Orthorhombic Ti4TaNbP2 from first principles

Ti4TaNbP2 was derived from Ti2TaP (Cmcm) by replacing 50% of the Ta by Nb in an ordered pattern.

How was it computed?
The geometry is from r2SCAN (500 eV cutoff) under symmetry constraints. Values from the hybrid HSE06 and PBEsol follow a separate relaxation.

Computing times, on virtual CPUs of a shared AMD EPYC server
Method | k-points | One run
r2SCAN | 12×12×5 | 2.1 min on 1 CPU
PBEsol | 12×12×5 | 74 s on 1 CPU
r2SCAN+D3(BJ) | 12×12×5 | 68 s on 1 CPU
HSE06 | 10×10×4 | 93 s on 6 CPUs
One run is the wall time to compute the 8-atom cell from scratch, at fixed geometry with those k-points, plus any analysis of its bands, orbitals and charges, which differs between methods.

The formation energy's elemental references include orthorhombic P. HSE06 tends to make a metal's bands too wide and its moments too large, so a GGA is often nearer to measurement. The density of states is a broadened average over interpolated bands, and can be 20% or more from the value at the Fermi level itself.

Where are the atoms?
The crystal is orthorhombic (Amm2). Its primitive cell in JSON:
{"lattice_angstrom": [[1.7102, -4.7163, 0.0], [1.7102, 4.7163, 0.0], [0.0, 0.0, 7.6843]], "species": ["P", "P", "Ti", "Ti", "Ti", "Ti", "Nb", "Ta"], "fractional": [[0.2654, 0.7346, 0.25], [0.7346, 0.2654, 0.75], [0.8603, 0.1397, 0.0458], [0.1396, 0.8604, 0.9535], [0.1396, 0.8604, 0.5465], [0.8603, 0.1397, 0.4542], [0.5537, 0.4463, 0.25], [0.4464, 0.5536, 0.75]]}

What does the calculation predict?
Property | r2SCAN | HSE06 | PBEsol
Formation energy (eV/atom) | −0.877 | −0.918 | −0.875
Volume per atom (Å³) | 15.50 | 15.32 | 15.12
Bulk modulus (GPa) | 177 | 187 | 182
Density of states within 0.4 eV of E_F (states/eV per atom) | 0.66 | 0.50 | 0.70
Shear modulus (GPa) | 94 | 100 | 94

It has no band gap in r2SCAN, and the states at the Fermi level are mainly Ti d. It has none in HSE06 either.

What is known of its stability?
At 0 K, PBEsol finds no imaginary vibration at the zone centre.